Relaxed structures: Cu8Zn4Sn4TeS11Se4

A second Te atom was put on S sites at different distances from the first, in Te-doped Cu2ZnSnS3Se. All runs used one cell of 32 atoms, in which the atoms and the lattice relaxed.

Cu8Zn4Sn4TeS11Se4 (P1), relaxed in HSE06:
32
Lattice="5.5721 5.5712 -0.0241 -2.7796 8.3407 5.5349 8.3584 -2.7839 5.5297" pbc="T T T"
Te 1.193 1.516 1.258
S 4.17 4.203 1.313
Cu 5.466 2.765 2.657
Sn 2.761 5.638 2.713
Sn 2.833 0.019 2.798
Cu 5.297 8.482 2.82
S 4.213 1.476 4.172
Se 6.897 4.114 4.186
Se 1.317 4.171 4.205
S 4.111 7.046 4.177
Zn 5.523 0.083 5.537
Zn -0.096 5.695 5.534
Zn 5.502 5.665 5.499
Cu 8.405 8.317 5.53
Cu 8.427 2.756 5.555
Cu 2.791 8.369 5.573
S 6.965 1.433 6.827
S 4.118 4.247 6.808
S 9.705 4.242 6.826
S 1.391 6.988 6.829
S 6.956 6.998 6.811
S 4.109 9.831 6.823
Cu 2.679 5.544 8.103
Cu 8.255 5.563 8.142
Sn 5.558 2.858 8.189
Sn 5.559 8.436 8.206
S 6.962 4.247 9.595
Se 4.068 6.933 9.612
Se 9.694 6.946 9.626
S 6.956 9.888 9.575
Zn 8.368 8.56 10.907
Cu 11.04 10.958 10.887

Cu8Zn4Sn4TeS11Se4 (P1), relaxed in PBEsol:
32
Lattice="5.4874 5.4883 -0.0161 -2.7396 8.2265 5.4831 8.2389 -2.7424 5.4735" pbc="T T T"
Te 1.14 1.508 1.225
S 4.17 4.101 1.287
Cu 5.384 2.718 2.631
Sn 2.722 5.56 2.687
Sn 2.806 0.025 2.778
Cu 5.211 8.36 2.804
S 9.621 1.588 4.038
S 4.182 1.523 4.159
Se 6.766 4.01 4.164
Se 1.274 4.062 4.192
S 4.068 7.007 4.173
Zn 5.445 0.088 5.486
Cu 8.309 2.721 5.504
Zn -0.103 5.619 5.481
Zn 5.418 5.593 5.452
Cu 8.282 8.193 5.493
Cu 2.751 8.255 5.528
S 6.927 1.389 6.739
S 3.992 4.221 6.72
S 9.499 4.212 6.739
S 1.417 6.873 6.736
S 6.915 6.866 6.73
S 3.985 9.718 6.745
Cu 2.624 5.469 8.022
Sn 5.476 2.823 8.097
Cu 8.133 5.476 8.06
Sn 5.486 8.322 8.134
S 6.886 4.24 9.516
Se 3.977 6.781 9.537
Se 9.529 6.793 9.551
Zn 8.26 8.449 10.799
Cu 10.87 10.785 10.78

Cu8Zn4Sn4TeS11Se4 (P1), relaxed in r2SCAN:
32
Lattice="5.5307 5.532 -0.0178 -2.7592 8.2885 5.5167 8.3006 -2.7625 5.5073" pbc="T T T"
Te 1.165 1.513 1.242
S 4.178 4.148 1.3
Cu 5.424 2.742 2.646
Sn 2.744 5.602 2.706
Sn 2.823 0.021 2.793
Cu 5.256 8.425 2.817
S 9.685 1.575 4.049
S 4.201 1.508 4.174
Se 1.291 4.118 4.207
Se 6.829 4.063 4.184
S 4.094 7.039 4.185
Zn 5.487 0.088 5.519
Cu 8.376 2.742 5.538
Zn 5.461 5.636 5.484
Zn -0.101 5.663 5.514
Cu 8.347 8.257 5.523
Cu 2.777 8.317 5.562
S 6.953 1.412 6.79
S 4.048 4.243 6.77
S 9.598 4.235 6.79
S 1.411 6.932 6.788
S 6.944 6.933 6.78
S 4.042 9.786 6.794
Cu 2.648 5.508 8.07
Cu 8.195 5.52 8.108
Sn 5.518 2.845 8.15
Sn 5.525 8.385 8.183
S 6.926 4.253 9.569
Se 4.018 6.857 9.587
Se 9.613 6.872 9.6
Cu 10.956 10.875 10.85
Zn 8.319 8.509 10.869

Cu8Zn4Sn4TeS11Se4 (P1), relaxed in r2SCAN+D3(BJ)-ATM:
32
Lattice="5.5078 5.5085 -0.0183 -2.7479 8.2528 5.4936 8.2656 -2.7507 5.4839" pbc="T T T"
Te 1.159 1.508 1.237
S 4.162 4.129 1.294
Cu 5.401 2.731 2.635
Sn 2.732 5.576 2.695
Sn 2.812 0.022 2.782
Cu 5.232 8.389 2.808
S 9.645 1.57 4.031
S 4.186 1.504 4.159
Se 6.799 4.043 4.167
Se 1.284 4.097 4.192
S 4.076 7.009 4.17
Zn 5.465 0.087 5.496
Cu 8.342 2.729 5.514
Zn -0.102 5.64 5.491
Zn 5.438 5.611 5.46
Cu 8.312 8.222 5.499
Cu 2.764 8.284 5.538
S 4.03 4.226 6.74
S 6.916 6.902 6.749
S 6.927 1.405 6.759
S 9.557 4.218 6.76
S 1.406 6.903 6.757
S 4.022 9.746 6.764
Cu 2.636 5.484 8.034
Sn 5.494 2.832 8.115
Cu 8.161 5.497 8.072
Sn 5.5 8.349 8.147
S 6.9 4.236 9.527
Se 3.998 6.826 9.546
Se 9.571 6.839 9.56
Zn 8.284 8.474 10.821
Cu 10.91 10.828 10.802

Cu4Zn2Sn2TeS5Se2 (P1), close pair, relaxed in HSE06:
32
Lattice="5.6128 5.6126 -0.0232 -2.8171 8.4208 5.5808 8.4295 -2.8135 5.5591" pbc="T T T"
Te 1.19 1.539 1.276
S 4.173 4.252 1.337
Cu 5.502 2.777 2.668
Sn 2.769 5.692 2.745
Sn 2.841 0.014 2.756
Cu 5.475 8.405 3.058
S 4.204 1.467 4.152
Se 6.953 4.165 4.172
Se 1.366 4.235 4.305
S 4.115 7.056 4.273
Zn 11.21 0.232 5.423
Cu 8.654 2.914 5.411
Zn 11.077 5.596 5.429
Zn 5.551 5.675 5.561
Zn -0.13 5.757 5.57
Cu 8.484 8.344 5.585
Cu 2.793 8.462 5.612
Te 7.142 1.396 6.841
S 4.125 4.285 6.849
S 9.766 4.289 6.901
S 6.994 7.049 6.864
S 1.376 7.058 6.854
S 4.127 9.915 6.872
Cu 2.683 5.606 8.088
Cu 8.294 5.626 8.237
Sn 5.584 8.504 8.246
Sn 5.529 2.96 8.326
Se 4.078 6.96 9.616
S 7.042 9.961 9.57
S 6.98 4.33 9.721
Se 9.727 7.031 9.739
Cu 11.068 11.086 10.994

Cu4Zn2Sn2TeS5Se2 (P1), close pair, relaxed in PBEsol:
32
Lattice="5.538 5.529 -0.0176 -2.7724 8.2937 5.5247 8.3177 -2.7668 5.508" pbc="T T T"
Te 1.136 1.531 1.245
S 4.188 4.146 1.302
Cu 5.42 2.734 2.632
Sn 2.819 0.018 2.735
Sn 2.74 5.613 2.716
Cu 5.404 8.277 3.046
S 4.174 1.522 4.133
Se 6.83 4.06 4.143
Se 1.333 4.119 4.296
S 4.085 7.009 4.279
Zn 11.075 0.237 5.374
Cu 8.551 2.894 5.353
Zn 10.916 5.523 5.381
Zn 5.485 5.597 5.518
Zn -0.131 5.671 5.52
Cu 8.372 8.213 5.547
Cu 2.767 8.34 5.571
Te 7.089 1.36 6.76
S 4.017 4.239 6.754
S 9.569 4.269 6.812
S 1.416 6.93 6.759
S 6.972 6.909 6.787
S 4.01 9.799 6.793
Cu 2.65 5.52 8.003
Cu 8.187 5.531 8.147
Sn 5.522 8.385 8.179
Sn 5.447 2.921 8.25
Se 3.994 6.798 9.545
S 6.998 9.884 9.511
S 6.926 4.315 9.637
Se 9.579 6.86 9.665
Cu 10.924 10.902 10.878

Cu4Zn2Sn2TeS5Se2 (P1), close pair, relaxed in r2SCAN:
32
Lattice="5.5766 5.5726 -0.0178 -2.7962 8.3634 5.5594 8.3797 -2.7927 5.5418" pbc="T T T"
Te 1.164 1.531 1.269
S 4.187 4.194 1.314
Cu 5.458 2.759 2.644
Sn 2.757 5.658 2.735
Sn 2.84 0.013 2.752
Cu 5.441 8.346 3.061
S 4.196 1.504 4.151
Se 6.89 4.113 4.164
Se 1.348 4.175 4.309
S 4.106 7.046 4.289
Zn 11.146 0.227 5.408
Cu 8.609 2.904 5.392
Zn 11.003 5.565 5.415
Zn 5.52 5.64 5.547
Zn -0.129 5.719 5.551
Cu 8.433 8.277 5.58
Cu 2.786 8.406 5.604
Te 7.118 1.38 6.816
S 4.064 4.27 6.809
S 1.406 6.993 6.814
S 6.995 6.975 6.834
S 4.06 9.87 6.841
S 9.666 4.285 6.859
Cu 2.666 5.564 8.063
Cu 8.248 5.574 8.194
Sn 5.556 8.45 8.221
Sn 5.487 2.947 8.302
Se 4.037 6.881 9.595
S 7.024 9.933 9.561
S 6.962 4.33 9.693
Se 9.655 6.942 9.717
Cu 11.002 10.995 10.955

Cu4Zn2Sn2TeS5Se2 (P1), close pair, relaxed in r2SCAN+D3(BJ)-ATM:
32
Lattice="5.5535 5.549 -0.0182 -2.785 8.3278 5.5347 8.3445 -2.781 5.5167" pbc="T T T"
Te 1.156 1.526 1.26
S 4.17 4.174 1.311
Cu 5.435 2.748 2.634
Sn 2.827 0.013 2.739
Sn 2.745 5.633 2.724
Cu 5.418 8.31 3.05
S 4.18 1.5 4.133
Se 6.86 4.093 4.145
Se 1.342 4.156 4.294
S 4.088 7.016 4.272
Zn 11.1 0.228 5.383
Cu 8.577 2.895 5.366
Zn 10.957 5.54 5.39
Zn 5.498 5.616 5.522
Zn -0.131 5.695 5.526
Cu 8.398 8.24 5.555
Cu 2.773 8.373 5.578
Te 7.091 1.373 6.783
S 4.046 4.251 6.775
S 9.625 4.269 6.831
S 6.967 6.944 6.803
S 1.4 6.964 6.78
S 4.042 9.83 6.81
Cu 2.654 5.54 8.02
Cu 8.213 5.551 8.159
Sn 5.532 8.414 8.185
Sn 5.463 2.934 8.264
S 6.998 9.893 9.516
S 6.934 4.313 9.65
Se 4.016 6.847 9.551
Se 9.613 6.91 9.674
Cu 10.952 10.947 10.903

Cu4Zn2Sn2TeS5Se2 (P1), middle pair, relaxed in HSE06:
32
Lattice="5.615 5.6161 -0.021 -2.812 8.4221 5.5892 8.4283 -2.8086 5.5665" pbc="T T T"
Te 1.19 1.51 1.262
S 4.194 4.225 1.33
Cu 5.497 2.803 2.716
Sn 2.772 5.681 2.717
Cu 5.334 8.558 2.778
Sn 8.405 5.714 2.905
S 9.806 1.516 4.137
S 4.181 7.091 4.146
Se 6.945 -1.396 4.172
Se 1.315 4.181 4.184
S 4.223 1.539 4.27
Se 6.916 4.173 4.276
Cu 2.97 8.599 5.433
Zn 5.401 11.276 5.442
Zn 5.548 0.097 5.581
Cu 8.488 2.799 5.598
Zn 5.517 5.732 5.568
Cu 8.423 8.42 5.609
Te 1.504 7.029 6.846
S 7.005 1.457 6.86
S 4.137 4.294 6.869
S 9.778 4.281 6.88
S 6.976 7.079 6.884
S 4.124 9.94 6.915
Sn 5.582 2.884 8.2
Cu 8.304 5.609 8.198
Sn 5.592 8.526 8.293
Cu 8.444 11.075 8.35
S 6.969 4.274 9.622
Se 9.766 7.03 9.657
Zn 8.439 8.596 11.029
Cu 11.136 11.014 10.997

Cu4Zn2Sn2TeS5Se2 (P1), middle pair, relaxed in PBEsol:
32
Lattice="5.5342 5.5347 -0.0148 -2.7688 8.3032 5.5266 8.3125 -2.7673 5.5085" pbc="T T T"
Te 1.143 1.496 1.226
S 4.203 4.124 1.3
Cu 5.415 2.755 2.679
Sn 2.734 5.603 2.688
Cu 5.264 8.434 2.765
Sn 8.29 5.641 2.905
Se 6.823 -1.433 4.149
S 9.698 1.554 4.144
S 4.155 7.051 4.135
S 4.207 1.587 4.248
Se 1.273 4.071 4.175
Se 6.786 4.053 4.248
Cu 2.94 8.486 5.373
Zn 5.297 11.12 5.379
Zn 5.477 0.102 5.527
Zn 5.44 5.653 5.518
Cu 8.377 2.763 5.55
Cu 8.309 8.293 5.56
S 6.981 1.405 6.769
S 4.012 4.266 6.776
S 9.576 4.255 6.784
Te 1.505 6.915 6.751
S 6.951 6.943 6.789
S 3.999 9.83 6.822
Sn 5.506 2.844 8.088
Cu 8.186 5.523 8.098
Sn 5.529 8.414 8.205
Cu 8.314 10.916 8.276
S 6.892 4.27 9.523
Se 9.611 6.873 9.564
Zn 8.346 8.476 10.91
Cu 10.974 10.842 10.873

Cu4Zn2Sn2TeS5Se2 (P1), middle pair, relaxed in r2SCAN:
32
Lattice="5.5785 5.5775 -0.0165 -2.7896 8.3646 5.5642 8.3759 -2.7874 5.5461" pbc="T T T"
Te 1.169 1.504 1.247
S 4.209 4.17 1.313
Cu 5.457 2.778 2.695
Sn 2.757 5.645 2.707
Cu 5.305 8.497 2.779
Sn 8.355 5.68 2.918
Se 6.885 -1.422 4.167
S 9.763 1.541 4.153
Se 1.291 4.125 4.187
S 4.175 7.085 4.15
S 4.224 1.571 4.269
Se 6.85 4.111 4.271
Cu 2.961 8.546 5.412
Zn 5.352 11.205 5.418
Zn 5.521 0.101 5.562
Cu 8.446 2.783 5.585
Zn 5.48 5.696 5.551
Cu 8.372 8.355 5.598
S 7.007 1.428 6.824
S 4.072 4.286 6.832
S 9.678 4.276 6.839
Te 1.507 6.972 6.808
S 6.975 7.01 6.844
S 4.057 9.893 6.873
Cu 8.25 5.566 8.149
Sn 5.551 2.868 8.152
Sn 5.565 8.475 8.261
Cu 8.381 10.997 8.328
S 6.939 4.281 9.585
Se 9.696 6.953 9.621
Zn 8.404 8.537 10.985
Cu 11.066 10.929 10.955

Cu4Zn2Sn2TeS5Se2 (P1), middle pair, relaxed in r2SCAN+D3(BJ)-ATM:
32
Lattice="5.5534 5.5526 -0.0172 -2.7776 8.3269 5.5399 8.3379 -2.7752 5.5212" pbc="T T T"
Te 1.162 1.497 1.239
S 4.192 4.149 1.308
Cu 5.433 2.766 2.686
Sn 2.744 5.618 2.695
Cu 5.28 8.459 2.768
Sn 8.317 5.655 2.906
Se 6.852 -1.417 4.149
S 9.718 1.535 4.136
S 4.157 7.051 4.131
Se 1.285 4.103 4.171
S 4.207 1.567 4.253
Se 6.817 4.089 4.254
Cu 2.95 8.512 5.385
Zn 5.326 11.156 5.393
Zn 5.497 0.1 5.538
Zn 5.455 5.67 5.527
Cu 8.408 2.77 5.561
Cu 8.332 8.319 5.572
S 6.979 1.42 6.792
S 4.05 4.269 6.799
S 9.633 4.258 6.808
Te 1.501 6.942 6.775
S 6.944 6.978 6.813
S 4.038 9.852 6.844
Sn 5.525 2.854 8.113
Cu 8.213 5.541 8.112
Sn 5.538 8.437 8.225
Cu 8.342 10.947 8.291
S 6.908 4.264 9.54
Se 9.651 6.918 9.576
Zn 8.367 8.497 10.935
Cu 11.013 10.877 10.903

Cu4Zn2Sn2TeS5Se2 (P1), far pair, relaxed in HSE06:
32
Lattice="5.6086 5.6135 -0.0291 -2.8061 8.4074 5.566 8.4251 -2.8216 5.5776" pbc="T T T"
Te 1.203 1.537 1.268
S 4.213 4.223 1.326
Cu 5.515 2.773 2.613
Sn 2.862 0.023 2.795
Sn 2.851 5.615 2.819
Cu 5.351 8.529 2.861
S 4.248 1.522 4.14
Se 6.922 4.149 4.15
Se 1.344 4.169 4.286
S 4.191 7.072 4.255
Zn 11.222 0.234 5.44
Cu 8.344 2.603 5.423
Zn 5.659 0.185 5.457
Cu 2.888 2.746 5.605
Zn -0.084 5.729 5.569
Zn 5.577 5.678 5.563
Cu 2.821 8.407 5.603
Te 9.655 4.3 6.836
S 4.148 9.894 6.844
S 7.024 1.418 6.916
S 4.175 4.257 6.87
S 1.402 7.039 6.872
S 7.019 7.044 6.859
Cu 2.708 5.587 8.148
Sn 5.605 8.487 8.209
Sn 5.597 2.859 8.271
Cu 8.162 5.729 8.399
Se 4.123 6.998 9.64
S 7.011 9.922 9.588
S 6.962 4.251 9.736
Se 9.771 7.016 9.753
Cu 11.081 11.06 10.989

Cu4Zn2Sn2TeS5Se2 (P1), far pair, relaxed in PBEsol:
32
Lattice="5.5254 5.5318 -0.0188 -2.7649 8.2954 5.5177 8.3037 -2.7744 5.5159" pbc="T T T"
Te 1.15 1.529 1.243
S 4.203 4.132 1.292
Cu 5.423 2.732 2.589
Sn 2.843 0.029 2.78
Sn 2.827 5.538 2.807
Cu 5.268 8.412 2.849
S 4.219 1.579 4.134
Se 6.786 4.044 4.126
Se 1.301 9.645 4.167
Se 1.295 4.07 4.269
S 4.152 7.048 4.255
Zn 5.593 0.195 5.398
Cu 8.219 2.56 5.363
Zn 5.495 5.611 5.518
Zn -0.094 5.662 5.519
Cu 8.378 8.248 5.539
Cu 2.78 8.299 5.567
S 6.987 1.371 6.826
S 4.045 4.239 6.778
Te 9.48 4.26 6.751
S 1.433 6.924 6.78
S 6.984 6.92 6.776
S 4.019 9.791 6.769
Cu 2.655 5.512 8.063
Sn 5.529 8.374 8.127
Sn 5.514 2.827 8.174
Cu 8.039 5.652 8.323
S 6.933 9.845 9.521
Se 4.031 6.851 9.56
S 6.876 4.255 9.658
Zn 8.299 8.536 10.894
Cu 10.911 10.908 10.882

Cu4Zn2Sn2TeS5Se2 (P1), far pair, relaxed in r2SCAN:
32
Lattice="5.5706 5.5743 -0.0208 -2.7865 8.3563 5.5518 8.3702 -2.796 5.5527" pbc="T T T"
Te 1.175 1.537 1.26
S 4.217 4.174 1.306
Cu 5.468 2.752 2.603
Sn 2.857 0.026 2.793
Sn 2.848 5.576 2.823
Cu 5.309 8.476 2.862
S 4.24 1.559 4.147
Se 6.852 4.095 4.146
Se 1.321 9.743 4.181
Se 1.314 4.121 4.288
S 4.178 7.074 4.269
Zn 5.632 0.191 5.435
Zn 11.15 0.239 5.416
Cu 8.29 2.583 5.401
Cu 2.877 2.733 5.59
Zn -0.091 5.703 5.552
Zn 5.541 5.651 5.551
Cu 2.806 8.356 5.6
S 4.105 4.257 6.832
Te 9.576 4.284 6.805
S 1.425 6.982 6.834
S 7.013 6.984 6.829
S 4.078 9.855 6.818
S 7.015 1.397 6.876
Cu 2.681 5.55 8.113
Sn 5.559 2.849 8.233
Sn 5.57 8.438 8.18
Cu 8.107 5.693 8.372
Se 4.076 6.925 9.613
S 6.979 9.895 9.572
S 6.925 4.266 9.712
Cu 11.006 10.992 10.955

Cu4Zn2Sn2TeS5Se2 (P1), far pair, relaxed in r2SCAN+D3(BJ)-ATM:
32
Lattice="5.5461 5.5496 -0.0213 -2.775 8.3193 5.5275 8.3333 -2.7842 5.5279" pbc="T T T"
Te 1.167 1.532 1.254
S 4.2 4.155 1.3
Cu 5.444 2.74 2.59
Sn 2.844 0.026 2.781
Sn 2.835 5.551 2.812
Cu 5.285 8.44 2.853
S 4.223 1.555 4.13
Se 6.819 4.074 4.127
Se 1.314 9.696 4.165
Se 1.307 4.1 4.273
S 4.16 7.043 4.253
Zn 5.61 0.19 5.411
Zn 11.101 0.239 5.39
Cu 8.253 2.57 5.374
Zn 5.518 5.625 5.527
Zn -0.092 5.679 5.528
Cu 2.866 2.72 5.567
Cu 2.792 8.322 5.574
S 6.987 1.389 6.847
S 4.086 4.239 6.8
Te 9.532 4.265 6.773
S 1.419 6.951 6.802
S 6.985 6.952 6.797
S 4.058 9.813 6.787
Cu 2.668 5.526 8.074
Sn 5.545 8.4 8.142
Sn 5.533 2.834 8.196
Cu 8.071 5.667 8.337
S 6.95 9.852 9.527
Se 4.055 6.892 9.568
S 6.895 4.247 9.67
Cu 10.954 10.944 10.904

Cu2ZnSnS3Se (P1), relaxed in HSE06:
32
Lattice="5.5349 5.5296 -0.0196 -2.7513 8.2731 5.5058 8.2893 -2.7456 5.4849" pbc="T T T"
Cu 5.566 5.52 0.003
S 1.305 1.466 1.287
S 4.134 4.19 1.275
Cu -0.117 2.752 2.621
Cu 5.411 2.762 2.606
Sn 2.737 0.087 2.688
Sn 2.744 5.607 2.684
Se 6.818 -1.398 4.11
S 4.131 1.497 4.087
S 9.658 1.507 4.072
Se 1.298 4.112 4.121
Se 6.825 4.122 4.106
S 4.138 7.016 4.082
Zn 5.44 0.116 5.471
Zn 10.968 0.126 5.456
Cu 8.328 2.764 5.503
Zn -0.08 5.625 5.481
Zn 5.447 5.636 5.466
Cu 2.807 8.273 5.513
Cu 8.335 8.284 5.498
S 6.896 1.434 6.775
S 4.074 4.23 6.782
S 9.602 4.24 6.767
S 1.375 6.943 6.785
S 6.903 6.954 6.77
S 4.082 9.75 6.778
Cu 2.652 5.516 8.117
Cu 8.18 5.526 8.102
Sn 5.506 2.851 8.184
Sn 5.513 8.371 8.179
S 6.9 4.26 9.582
Se 9.594 6.885 9.601

Cu2ZnSnS3Se (P1), relaxed in r2SCAN+D3(BJ)-ATM:
32
Lattice="5.4678 5.4669 -0.0162 -2.7182 8.1826 5.4598 8.1936 -2.7159 5.4418" pbc="T T T"
Cu 5.503 5.454 0.01
S 1.252 1.468 1.263
S 4.121 4.123 1.253
Cu 5.341 2.726 2.583
Cu 5.347 8.184 2.579
Sn 2.707 0.089 2.665
Sn 2.713 5.547 2.662
Se 6.723 -1.413 4.089
S 4.1 1.515 4.071
S 9.562 1.524 4.058
Se 1.267 4.036 4.098
Se 6.728 4.045 4.086
S 4.106 6.973 4.067
Zn 5.377 0.117 5.428
Zn 10.839 0.126 5.416
Zn -0.079 5.566 5.437
Zn 5.383 5.575 5.425
Cu 8.235 2.729 5.464
Cu 2.779 8.178 5.473
Cu 8.241 8.187 5.461
S 6.853 1.398 6.708
S 3.99 4.201 6.714
S 9.452 4.21 6.701
S 1.397 6.848 6.717
S 6.859 6.856 6.704
S 3.996 9.659 6.71
Cu 8.079 5.459 8.033
Cu 8.085 10.917 8.03
Sn 5.445 2.823 8.116
Sn 5.451 8.281 8.113
S 6.837 4.248 9.522
Se 9.466 6.778 9.537
